Crystal record: NaLiInSbS4 (P2/m)

NaLiInSbS4 was derived from Na2ScSbTe4 (P2/m) by replacing Te by S, then replacing 50% of the Na by Li in an ordered pattern, then replacing Sc by In.

We optimised the atoms and lattice with plane-wave HSE06 in VASP, keeping the symmetry. For comparison we relaxed it with r2SCAN (VASP) and the machine-learned potential PET-OMAD-S.

Computing times, on virtual CPUs of a shared Intel Xeon server
Method | k-points | One run
HSE06 (VASP) | 3×4×3 | 6.8 min on 12 CPUs
r2SCAN (VASP) | 4×7×4 | 4.7 min on 1 CPU
revPBE0 (VASP) | 2×4×2 | 2.2 min on 6 CPUs
PET-OMAD-S | n/a | under 1 s on 1 CPU
One run is the wall time to compute the 8-atom cell from scratch, at fixed geometry with those k-points, plus any analysis of its bands, orbitals and charges, which differs between methods. Semilocal runs correct the energies, forces and stresses of HSE06 (VASP) for a coarse k-mesh, and a single run's time leaves them out.

Spin-orbit coupling is left out of the properties listed below, though the crystal holds Sb. The formation energy's elemental references include the S8 molecule. The HSE06 k-mesh is coarse, which can put its gap about 0.05 eV off.

Monoclinic, P2/m (No. 10), with a = 6.669 Å, b = 3.840 Å, c = 6.822 Å, β = 109.1°
Li 1a (0, 0, 0)
Na 1e (1/2, 1/2, 0)
In 1f (0, 1/2, 1/2)
Sb 1g (1/2, 0, 1/2)
S 2m (0.230, 0, 0.730), 2n (0.240, 1/2, 0.259)

Na has 6 S at 2.85 Å; Li has 6 S at 2.74 to 2.75 Å; In has 6 S at 2.63 to 2.64 Å.

Band gap (eV): HSE06 gives 1.61, r2SCAN gives 1.20
Formation energy (eV/atom): HSE06 gives −0.806, r2SCAN gives −0.921, PET-OMAD-S gives −0.799
Volume per atom (Å³): HSE06 gives 20.64, r2SCAN gives 20.65, PET-OMAD-S gives 20.29
Bulk modulus (GPa): PET-OMAD-S gives 48
Harmonic-mean electron mass (m_e): HSE06 gives 0.427, r2SCAN gives 0.452
Harmonic-mean hole mass (m_e): HSE06 gives 0.57, r2SCAN gives 0.61

In HSE06 the gap is indirect. revPBE0 typically makes a semiconductor's gap 0.6 eV too wide. The hybrid revPBE0 in the program VASP disagrees on the band gap, giving 2.39 eV.

At 0 K, PET-OMAD-S finds it unstable, with imaginary vibration in a supercell of 64 atoms (down to 34i cm⁻¹).